Relaxed structures: Nb

In pure Nb, every Nb atom was replaced by Ti or Fe. Each began in the structure of Nb, and the atoms and the lattice relaxed within its symmetry.

Nb (Im-3m), relaxed in PBEsol (VASP):
{"group": "Im-3m", "cell": {"a": 3.284}, "sites": [["Nb", "2a", 0, 0, 0]]}
